Computed properties of CoNi2Cu2 (Imm2)

CoNi2Cu2 was modelled from RuNi2Cu2 (Imm2; itself made from Ni by substitution) by replacing Ru by Co.

Method
The geometry is from r2SCAN (VASP, 500 eV cutoff) under symmetry constraints. Values from PBEsol (VASP) and the machine-learned potential MACE-MPA-0 follow a separate relaxation.

Computing times, on virtual CPUs of a shared Intel Xeon server
Method | k-points | One run
r2SCAN (VASP) | 14×14×14 | not given
PBEsol (VASP) | 14×14×14 | not given
MACE-MPA-0 | n/a | under 1 s on 1 CPU
PBEsol+DMFT (w2dynamics) | 14×14×14 | 11 min on 16 CPUs
One run is the wall time to compute the 5-atom cell from scratch, at fixed geometry with those k-points, plus any analysis of its bands, orbitals and charges, which differs between methods. DMFT's k-points and times are for primitive cells, which can have fewer atoms, and one run covers its bands and all the iterations of its loop.

r2SCAN tends to overstate a metal's moments. The density of states is a broadened average over interpolated bands, and can be 20% or more from the value at the Fermi level itself. Bulk CoNi2Cu2 was computed with parallel spins. At its relaxed geometry under PBEsol, one antiparallel start ends within 15 meV per magnetic atom, so the true order is left open.

Properties
Property | Method and value
Formation energy (eV/atom) | r2SCAN gives 0.069, PBEsol gives 0.063, MACE-MPA-0 gives 0.069
Spin moment per atom (μB) | r2SCAN gives 0.58, PBEsol gives 0.50
Volume per atom (Å³) | r2SCAN gives 10.94, PBEsol gives 10.74, MACE-MPA-0 gives 11.33
Bulk modulus (GPa) | MACE-MPA-0 gives 166
Density of states at E_F (states/eV per atom) | r2SCAN gives 0.68, PBEsol gives 0.92

It has no band gap in r2SCAN, and the states at the Fermi level are mainly Ni d and Co d. Dynamical mean-field theory (PBEsol+DMFT in w2dynamics; U = 7.3 eV and J = 0.88 eV on Co d; U = 8.5 eV and J = 0.93 eV on Ni d) describes the paramagnet at 600 K. Such results depend on U and J. The paramagnet is a metal whose quasiparticles are damped, so its mass enhancement is rough. It has a mass enhancement of 3.0 and unscreened d moments of up to 1.2 μB.

Stability
At 0 K, MACE-MPA-0 finds no imaginary vibration in a supercell of 80 atoms. In r2SCAN it is unstable against its elements.

Structure
The crystal is orthorhombic (Imm2). Its primitive cell in extended XYZ format, in Å:
5
Lattice="-2.4792 0 0 0 3.5635 0 1.2396 -1.7818 -6.1907" pbc="T T T"
Ni 0 0 -0.014
Ni -1.24 1.782 -3.688
Cu -1.24 1.782 -1.223
Cu 0 0 -4.96
Co 0 0 -2.496